Relaxed structures: LiIr

In LiIr, every Ir atom was replaced by Mg or Ru. Each began in the structure of LiIr, and the atoms and the lattice relaxed within its symmetry.

LiIr (P-6m2), relaxed in AM05 (VASP):
{"group": "P-6m2", "cell": {"a": 2.635, "c": 4.378}, "sites": [["Ir", "1d", "1/3", "2/3", 0.5], ["Li", "1a", 0, 0, 0]]}

LiIr (P-6m2), relaxed in OFR2 (VASP):
{"group": "P-6m2", "cell": {"a": 2.645, "c": 4.357}, "sites": [["Ir", "1d", "1/3", "2/3", 0.5], ["Li", "1a", 0, 0, 0]]}

LiIr (P-6m2), relaxed in vdW-DF (SIESTA):
{"group": "P-6m2", "cell": {"a": 2.706, "c": 4.363}, "sites": [["Ir", "1d", "1/3", "2/3", 0.5], ["Li", "1a", 0, 0, 0]]}

LiMg (P-6m2), relaxed in AM05 (VASP):
{"group": "P-6m2", "cell": {"a": 3.11, "c": 5.07}, "sites": [["Li", "1a", 0, 0, 0], ["Mg", "1d", "1/3", "2/3", 0.5]]}

LiMg (P-6m2), relaxed in r2SCAN (our DFT code):
{"group": "P-6m2", "cell": {"a": 3.11, "c": 5.099}, "sites": [["Li", "1a", 0, 0, 0], ["Mg", "1d", "1/3", "2/3", 0.5]]}

LiMg (P-6m2), relaxed in OFR2 (VASP):
{"group": "P-6m2", "cell": {"a": 3.091, "c": 5.054}, "sites": [["Li", "1a", 0, 0, 0], ["Mg", "1d", "1/3", "2/3", 0.5]]}

LiMg (P-6m2), relaxed in vdW-DF (SIESTA):
{"group": "P-6m2", "cell": {"a": 3.128, "c": 5.07}, "sites": [["Li", "1a", 0, 0, 0], ["Mg", "1d", "1/3", "2/3", 0.5]]}

LiRu (P-6m2), relaxed in PBEsol (our DFT code):
{"group": "P-6m2", "cell": {"a": 2.585, "c": 4.542}, "sites": [["Li", "1a", 0, 0, 0], ["Ru", "1d", "1/3", "2/3", 0.5]]}

LiRu (P-6m2), relaxed in AM05 (VASP):
{"group": "P-6m2", "cell": {"a": 2.576, "c": 4.56}, "sites": [["Li", "1a", 0, 0, 0], ["Ru", "1d", "1/3", "2/3", 0.5]]}

LiRu (P-6m2), relaxed in r2SCAN (our DFT code):
{"group": "P-6m2", "cell": {"a": 2.598, "c": 4.567}, "sites": [["Li", "1a", 0, 0, 0], ["Ru", "1d", "1/3", "2/3", 0.5]]}

LiRu (P-6m2), relaxed in vdW-DF (SIESTA):
{"group": "P-6m2", "cell": {"a": 2.661, "c": 4.59}, "sites": [["Li", "1a", 0, 0, 0], ["Ru", "1d", "1/3", "2/3", 0.5]]}
